Relaxed structures: V2NbTa2C5

Films of V2NbTa2C5 with (110) faces were cut to different thicknesses. Each has the bulk's composition, and bare surfaces. Indices refer to the conventional cell of the ordered crystal (I4/mmm). The in-plane lattice was held at the bulk's, and all atoms relaxed.

V2NbTa2C5 (I4/mmm), relaxed in PBEsol:
{"group": "I4/mmm", "cell": {"a": 3.076, "c": 21.562}, "sites": [["C", "2b", 0, 0, 0.5], ["C", "4e", 0, 0, 0.1043], ["C", "4e", 0, 0, 0.2961], ["Nb", "2a", 0, 0, 0], ["Ta", "4e", 0, 0, 0.3954], ["V", "4e", 0, 0, 0.2039]]}

V2NbTa2C5 (I4/mmm), relaxed in r2SCAN+SOC:
{"group": "I4/mmm", "cell": {"a": 3.094, "c": 21.707}, "sites": [["C", "2b", 0, 0, 0.5], ["C", "4e", 0, 0, 0.1044], ["C", "4e", 0, 0, 0.2962], ["Nb", "2a", 0, 0, 0], ["Ta", "4e", 0, 0, 0.3949], ["V", "4e", 0, 0, 0.2045]]}

The (110) surface of V2NbTa2C5 (I4/mmm), 4.3 Å film, relaxed in r2SCAN:
20
Lattice="4.3765 0 0 -2.1882 10.8537 0 0 0 15.1746" pbc="T T F"
C 0 0 6.413
C 2.188 2.26 6.492
C 0 4.418 6.526
C 2.188 6.436 6.526
C 0 8.594 6.492
Nb 2.188 0 6.573
Ta 0 2.247 6.573
Ta 2.188 8.607 6.573
V 2.188 4.409 6.666
V 0 6.445 6.666
V 0 4.409 8.509
V 2.188 6.445 8.509
Nb 0 0 8.601
Ta 2.188 2.247 8.601
C 2.188 4.418 8.648
C 0 6.436 8.648
Ta 0 8.607 8.601
C 0 2.26 8.683
C 2.188 8.594 8.683
C 2.188 0 8.762

The (110) surface of V2NbTa2C5 (I4/mmm), 4.3 Å film, relaxed in PBEsol:
20
Lattice="4.3505 0 0 -2.1753 10.7807 0 0 0 15.1746" pbc="T T F"
C 0 0 6.421
C 2.175 2.245 6.483
C 0 4.39 6.529
C 2.175 6.39 6.529
C 0 8.536 6.483
Nb 2.175 0 6.577
Ta 0 2.229 6.578
Ta 2.175 8.552 6.578
V 2.175 4.373 6.667
V 0 6.408 6.667
V 0 4.373 8.507
V 2.175 6.408 8.507
Nb 0 0 8.598
Ta 2.175 2.229 8.597
C 2.175 4.39 8.646
C 0 6.39 8.646
Ta 0 8.552 8.597
C 0 2.245 8.691
C 2.175 8.536 8.691
C 2.175 0 8.753

The (110) surface of V2NbTa2C5 (I4/mmm), 4.3 Å film, relaxed in r2SCAN+SOC:
20
Lattice="4.3752 0 0 -2.1876 10.8535 0 0 0 15.1746" pbc="T T F"
C 0 0 6.412
C 2.188 2.26 6.491
C 0 4.417 6.527
C 2.188 6.436 6.527
C 0 8.593 6.491
Nb 2.188 0 6.573
Ta 0 2.246 6.573
Ta 2.188 8.607 6.573
V 2.188 4.409 6.665
V 0 6.445 6.665
V 0 4.409 8.51
V 2.188 6.445 8.51
Nb 0 0 8.602
Ta 2.188 2.246 8.602
C 2.188 4.417 8.648
C 0 6.436 8.648
Ta 0 8.607 8.602
C 0 2.26 8.684
C 2.188 8.593 8.684
C 2.188 0 8.762

The (110) surface of V2NbTa2C5 (I4/mmm), 6.5 Å film, relaxed in r2SCAN:
30
Lattice="4.3765 0 0 -2.1882 10.8537 0 0 0 17.3491" pbc="T T F"
C 0 0 6.338
C 2.188 2.26 6.41
C 0 8.593 6.41
C 0 4.43 6.524
C 2.188 6.424 6.524
Nb 2.188 0 6.567
Ta 0 2.278 6.606
Ta 2.188 8.575 6.606
V 2.188 4.436 6.744
V 0 6.418 6.744
Nb 0 0 8.675
C 2.188 0 8.675
Ta 2.188 2.226 8.675
C 0 2.264 8.675
V 0 4.407 8.675
C 2.188 4.404 8.675
V 2.188 6.446 8.675
C 0 6.45 8.675
Ta 0 8.628 8.675
C 2.188 8.59 8.675
V 2.188 4.436 10.606
V 0 6.418 10.606
Ta 0 2.278 10.744
Ta 2.188 8.575 10.744
Nb 2.188 0 10.782
C 0 4.43 10.825
C 2.188 6.424 10.825
C 2.188 2.26 10.939
C 0 8.593 10.939
C 0 0 11.011

The (110) surface of V2NbTa2C5 (I4/mmm), 6.5 Å film, relaxed in PBEsol:
30
Lattice="4.3505 0 0 -2.1753 10.7807 0 0 0 17.3491" pbc="T T F"
C 0 0 6.352
C 2.175 2.247 6.415
C 0 8.533 6.415
C 0 4.401 6.537
C 2.175 6.38 6.537
Nb 2.175 0 6.578
Ta 0 2.254 6.613
Ta 2.175 8.527 6.613
V 2.175 4.395 6.749
V 0 6.385 6.749
Nb 0 0 8.675
C 2.175 0 8.675
C 0 2.246 8.675
Ta 2.175 2.212 8.675
V 0 4.371 8.675
C 2.175 4.377 8.675
C 0 6.403 8.675
V 2.175 6.41 8.675
C 2.175 8.535 8.675
Ta 0 8.569 8.675
V 2.175 4.395 10.6
V 0 6.385 10.6
Ta 0 2.254 10.736
Ta 2.175 8.527 10.736
Nb 2.175 0 10.771
C 0 4.401 10.812
C 2.175 6.38 10.812
C 2.175 2.247 10.934
C 0 8.533 10.934
C 0 0 10.997

The (110) surface of V2NbTa2C5 (I4/mmm), 6.5 Å film, relaxed in r2SCAN+SOC:
30
Lattice="4.3752 0 0 -2.1876 10.8535 0 0 0 17.3491" pbc="T T F"
C 0 0 6.339
C 2.188 2.261 6.411
C 0 8.593 6.411
C 0 4.429 6.524
C 2.188 6.425 6.524
Nb 2.188 0 6.567
Ta 0 2.278 6.606
Ta 2.188 8.575 6.606
V 2.188 4.435 6.743
V 0 6.419 6.743
Nb 0 0 8.675
C 2.188 0 8.675
Ta 2.188 2.225 8.675
C 0 2.264 8.675
V 0 4.407 8.675
C 2.188 4.403 8.675
V 2.188 6.446 8.675
C 0 6.451 8.675
Ta 0 8.629 8.675
C 2.188 8.59 8.675
V 2.188 4.435 10.606
V 0 6.419 10.606
Ta 0 2.278 10.744
Ta 2.188 8.575 10.744
Nb 2.188 0 10.782
C 0 4.429 10.825
C 2.188 6.425 10.825
C 2.188 2.261 10.938
C 0 8.593 10.938
C 0 0 11.01

The (110) surface of V2NbTa2C5 (I4/mmm), 8.7 Å film, relaxed in r2SCAN:
40
Lattice="4.3765 0 0 -2.1882 10.8537 0 0 0 19.5237" pbc="T T F"
C 0 0 6.352
C 2.188 2.281 6.422
C 0 8.573 6.422
Nb 2.188 0 6.525
Ta 0 2.292 6.584
C 0 4.436 6.576
C 2.188 6.418 6.576
Ta 2.188 8.562 6.584
V 2.188 4.426 6.77
V 0 6.428 6.77
C 2.188 0 8.573
C 0 2.26 8.614
C 2.188 8.593 8.614
Nb 0 0 8.713
Ta 2.188 2.22 8.724
C 2.188 4.4 8.68
C 0 6.453 8.68
Ta 0 8.633 8.724
V 0 4.417 8.779
V 2.188 6.437 8.779
V 2.188 4.417 10.745
V 0 6.437 10.745
Nb 2.188 0 10.811
Ta 0 2.22 10.8
C 0 4.4 10.843
C 2.188 6.453 10.843
Ta 2.188 8.633 10.8
C 2.188 2.26 10.91
C 0 8.593 10.91
C 0 0 10.95
V 0 4.426 12.753
V 2.188 6.428 12.753
Ta 2.188 2.292 12.939
C 2.188 4.436 12.948
C 0 6.418 12.948
Ta 0 8.562 12.939
Nb 0 0 12.998
C 0 2.281 13.101
C 2.188 8.573 13.101
C 2.188 0 13.172

The (110) surface of V2NbTa2C5 (I4/mmm), 8.7 Å film, relaxed in PBEsol:
40
Lattice="4.3505 0 0 -2.1753 10.7807 0 0 0 19.5237" pbc="T T F"
C 0 0 6.37
C 2.175 2.265 6.434
C 0 8.516 6.434
Nb 2.175 0 6.544
Ta 0 2.265 6.597
C 0 4.406 6.597
C 2.175 6.375 6.597
Ta 2.175 8.516 6.597
V 2.175 4.387 6.783
V 0 6.393 6.783
C 2.175 0 8.591
C 0 2.244 8.625
C 2.175 8.537 8.625
Nb 0 0 8.711
Ta 2.175 2.206 8.724
C 2.175 4.375 8.691
C 0 6.406 8.691
Ta 0 8.574 8.724
V 0 4.377 8.777
V 2.175 6.404 8.777
V 2.175 4.377 10.747
V 0 6.404 10.747
Nb 2.175 0 10.813
Ta 0 2.206 10.8
C 0 4.375 10.833
C 2.175 6.406 10.833
Ta 2.175 8.574 10.8
C 0 0 10.933
C 2.175 2.244 10.899
C 0 8.537 10.899
V 0 4.387 12.741
V 2.175 6.393 12.741
Ta 2.175 2.265 12.927
C 2.175 4.406 12.927
C 0 6.375 12.927
Ta 0 8.516 12.927
Nb 0 0 12.98
C 0 2.265 13.09
C 2.175 8.516 13.09
C 2.175 0 13.154

The (110) surface of V2NbTa2C5 (I4/mmm), 8.7 Å film, relaxed in r2SCAN+SOC:
40
Lattice="4.3752 0 0 -2.1876 10.8535 0 0 0 19.5237" pbc="T T F"
C 0 0 6.351
C 2.188 2.281 6.423
C 0 8.573 6.423
Nb 2.188 0 6.526
Ta 0 2.291 6.585
C 0 4.435 6.576
C 2.188 6.419 6.576
Ta 2.188 8.562 6.585
V 2.188 4.426 6.77
V 0 6.428 6.77
C 2.188 0 8.574
C 0 2.261 8.615
C 2.188 8.593 8.615
Nb 0 0 8.712
Ta 2.188 2.22 8.723
C 2.188 4.4 8.68
C 0 6.454 8.68
Ta 0 8.634 8.723
V 0 4.417 8.778
V 2.188 6.437 8.778
V 2.188 4.417 10.745
V 0 6.437 10.745
Nb 2.188 0 10.811
Ta 0 2.22 10.8
C 0 4.4 10.843
C 2.188 6.454 10.843
Ta 2.188 8.634 10.8
C 0 0 10.95
C 2.188 2.261 10.909
C 0 8.593 10.909
V 0 4.426 12.753
V 2.188 6.428 12.753
Ta 2.188 2.291 12.939
C 2.188 4.435 12.947
C 0 6.419 12.947
Ta 0 8.562 12.939
Nb 0 0 12.998
C 0 2.281 13.101
C 2.188 8.573 13.101
C 2.188 0 13.173
